Relaxed structures: CeO2

The amount of Ge in CeO2 was varied, by putting it in place of one O atom in cells of 48, 24 and 12 atoms. In each cell the atoms and the lattice relaxed.

CeO2 (Fm-3m), relaxed in PBEsol+U (VASP):
{"group": "Fm-3m", "cell": {"a": 5.441}, "sites": [["Ce", "4a", 0, 0, 0], ["O", "8c", 0.25, 0.25, 0.25]]}

CeO2 (Fm-3m), relaxed in PBE0-1/3 (our DFT code):
{"group": "Fm-3m", "cell": {"a": 5.379}, "sites": [["Ce", "4a", 0, 0, 0], ["O", "8c", 0.25, 0.25, 0.25]]}

Ge substituting for O in CeO2 (Fm-3m), 3.12% Ge, spin-polarized, relaxed in PBEsol (our DFT code):
{"group": "R3m", "cell": {"a": 15.343, "c": 9.704}, "sites": [["Ce", "3a", 0, 0, 0.5704], ["Ce", "9b", 0.0916, 0.1832, 0.1423], ["Ce", "9b", 0.1675, 0.3351, 0.8277], ["Ce", "9b", 0.1756, 0.0878, 0.8404], ["Ce", "18c", 0.0831, 0.4143, 0.1669], ["Ge", "3a", 0, 0, 0.2949], ["O", "3a", 0, 0, 0.7869], ["O", "9b", 0.0116, 0.5058, 0.2426], ["O", "9b", 0.0615, 0.123, 0.3873], ["O", "9b", 0.0876, 0.1751, 0.9136], ["O", "9b", 0.1664, 0.0832, 0.6011], ["O", "9b", 0.1664, 0.0832, 0.0791], ["O", "9b", 0.1719, 0.3437, 0.072], ["O", "18c", 0.0002, 0.254, 0.7531], ["O", "18c", 0.0097, 0.2543, 0.246]]}

Ge substituting for O in CeO2 (Fm-3m), 6.25% Ge, relaxed in PBEsol (our DFT code):
24
Lattice="0.2748 5.405 5.5882 5.863 0 5.863 5.5882 5.405 0.2748" pbc="T T T"
Ge 1.452 0.762 1.48
O 4.205 4.073 1.565
Ce 5.714 2.78 3.081
Ce 8.755 5.381 3.469
O 1.537 4.073 4.232
O 4.384 1.397 4.411
O 4.384 4.076 4.411
O 4.384 6.757 4.411
O 7.23 4.073 4.591
O 7.227 6.796 4.609
Ce 3.053 2.78 5.742
Ce 5.864 5.442 5.892
Ce 11.189 5.381 5.903
O 7.315 3.915 7.343
O 4.563 4.073 7.258
O 4.581 6.796 7.255
O 7.315 6.845 7.343
O 7.315 9.723 7.343
O 10.049 6.796 7.431
Ce 8.767 5.442 8.794
Ce 11.539 8.127 8.982
O 7.403 6.796 10.077
O 10.247 9.426 10.274
Ce 8.954 8.127 11.567

Ge substituting for O in CeO2 (Fm-3m), 6.25% Ge, relaxed in r2SCAN (our DFT code):
24
Lattice="0.2977 5.4434 5.6381 5.9358 0 5.9358 5.6381 5.4434 0.2977" pbc="T T T"
Ge 1.47 0.729 1.498
O 4.24 4.115 1.595
Ce 5.776 2.794 3.129
Ce 8.848 5.423 3.535
O 1.567 4.115 4.268
O 4.438 1.4 4.466
O 4.438 4.093 4.466
O 4.438 6.805 4.466
O 7.31 4.115 4.664
O 7.308 6.855 4.696
Ce 3.101 2.794 5.804
Ce 11.305 5.423 5.992
Ce 5.938 5.484 5.965
O 4.636 4.115 7.338
O 4.668 6.855 7.336
O 7.406 3.919 7.434
O 7.406 6.888 7.434
O 7.406 9.783 7.434
O 10.144 6.855 7.532
Ce 8.875 5.484 8.903
Ce 11.675 8.181 9.101
O 7.504 6.855 10.172
O 10.374 9.497 10.402
Ce 9.073 8.181 11.703

Ge substituting for O in CeO2 (Fm-3m), 6.25% Ge, relaxed in HSE06 (our DFT code):
24
Lattice="0.3209 5.3878 5.6084 5.9293 0 5.9293 5.6084 5.3878 0.3209" pbc="T T T"
Ge 1.469 0.705 1.497
O 4.202 4.108 1.604
Ce 5.758 2.752 3.137
Ce 5.722 8.081 3.172
Ce 8.811 5.373 3.551
O 1.576 4.108 4.23
O 4.434 1.37 4.461
O 4.434 4.007 4.461
O 4.434 6.717 4.461
O 7.291 4.108 4.693
O 7.302 6.824 4.757
Ce 3.145 8.081 5.75
Ce 3.109 2.752 5.785
Ce 5.95 5.436 5.978
Ce 11.273 5.373 6.013
O 4.665 4.108 7.318
O 4.73 6.824 7.329
O 7.398 3.836 7.426
O 7.398 6.77 7.426
O 7.398 9.613 7.426
O 10.067 6.824 7.522
Ce 8.846 5.436 8.874
O 7.495 6.824 10.094
O 10.363 9.392 10.391

Ge substituting for O in CeO2 (Fm-3m), 6.25% Ge, relaxed in PBE0-1/3 (our DFT code):
24
Lattice="0.3142 5.3682 5.5927 5.9069 0 5.9069 5.5927 5.3682 0.3142" pbc="T T T"
Ge 1.463 0.694 1.491
O 4.182 4.106 1.591
Ce 5.739 2.74 3.122
Ce 5.705 8.042 3.157
Ce 8.783 5.354 3.532
O 1.563 4.106 4.21
O 4.417 1.358 4.444
O 4.417 3.981 4.444
O 4.417 6.682 4.444
O 7.27 4.106 4.679
O 7.281 6.82 4.748
Ce 3.129 8.042 5.732
Ce 3.095 2.74 5.766
Ce 5.934 5.419 5.962
Ce 11.236 5.354 5.985
O 4.651 4.106 7.298
O 4.721 6.82 7.309
O 7.37 3.808 7.398
O 7.37 6.715 7.398
O 7.37 9.555 7.398
O 10.02 6.82 7.487
Ce 8.806 5.419 8.834
O 7.459 6.82 10.047
O 10.324 9.344 10.351

Ge substituting for O in CeO2 (Fm-3m), 12.5% Ge, relaxed in PBEsol (our DFT code):
12
Lattice="5.776 -0.6223 -0.0716 -0.6223 5.776 -0.0716 -0.0716 -0.0716 5.4764" pbc="T T T"
Ce 5.142 5.117 -0.056
O 3.732 3.707 1.085
O 4.598 0.61 1.399
O 0.635 4.574 1.399
Ge 1.74 1.715 2.134
Ce 5.101 2.434 2.583
Ce 2.459 5.076 2.583
O 1.063 1.038 3.754
O 3.877 3.853 3.885
O 3.951 1.004 4.089
O 1.029 3.927 4.089
Ce 2.487 2.462 4.98

Ge substituting for O in CeO2 (Fm-3m), 12.5% Ge, relaxed in PBEsol+U (VASP):
12
Lattice="5.8062 -0.6041 -0.0738 -0.6041 5.8062 -0.0738 -0.0744 -0.0744 5.4909" pbc="T T T"
Ce 5.2 5.176 -0.081
O 3.765 3.74 1.079
O 4.622 0.617 1.4
O 0.642 4.597 1.4
Ge 1.765 1.74 2.126
Ce 5.148 2.461 2.582
Ce 2.486 5.123 2.582
O 1.072 1.048 3.76
O 3.913 3.888 3.894
O 3.998 0.994 4.122
O 1.019 3.973 4.122
Ce 2.506 2.481 4.991

Ge substituting for O in CeO2 (Fm-3m), 12.5% Ge, relaxed in r2SCAN (our DFT code):
12
Lattice="5.8269 -0.6192 -0.07 -0.6192 5.8269 -0.07 -0.0701 -0.0701 5.5151" pbc="T T T"
Ce 5.188 5.163 -0.047
O 3.769 3.744 1.083
O 4.655 0.615 1.42
O 0.64 4.63 1.42
Ge 1.74 1.715 2.152
Ce 5.159 2.465 2.604
Ce 2.49 5.134 2.604
O 1.08 1.055 3.766
O 3.924 3.899 3.904
O 3.984 1.029 4.13
O 1.054 3.959 4.13
Ce 2.518 2.492 5.01

Ge substituting for O in CeO2 (Fm-3m), 12.5% Ge, relaxed in HSE06 (our DFT code):
12
Lattice="5.7855 -0.6329 -0.0884 -0.6329 5.7855 -0.0884 -0.0893 -0.0893 5.4857" pbc="T T T"
Ce 5.13 5.105 -0.044
O 3.704 3.679 1.025
O 4.619 0.552 1.411
O 0.577 4.595 1.411
Ge 1.751 1.726 2.129
Ce 5.104 2.409 2.558
Ce 2.434 5.079 2.558
O 1.051 1.026 3.769
O 3.887 3.863 3.845
O 3.953 0.998 4.098
O 1.023 3.928 4.098
Ce 2.467 2.442 4.883

Ge substituting for O in CeO2 (Fm-3m), 12.5% Ge, relaxed in PBE0-1/3 (our DFT code):
12
Lattice="5.748 -0.609 -0.0936 -0.609 5.748 -0.0936 -0.0948 -0.0948 5.4722" pbc="T T T"
Ce 5.12 5.095 -0.066
O 3.679 3.654 1.007
O 4.597 0.544 1.41
O 0.568 4.572 1.41
Ge 1.773 1.749 2.116
Ce 5.081 2.395 2.54
Ce 2.419 5.056 2.54
O 1.045 1.021 3.749
O 3.879 3.854 3.827
O 3.948 0.981 4.106
O 1.006 3.923 4.106
Ce 2.455 2.43 4.844
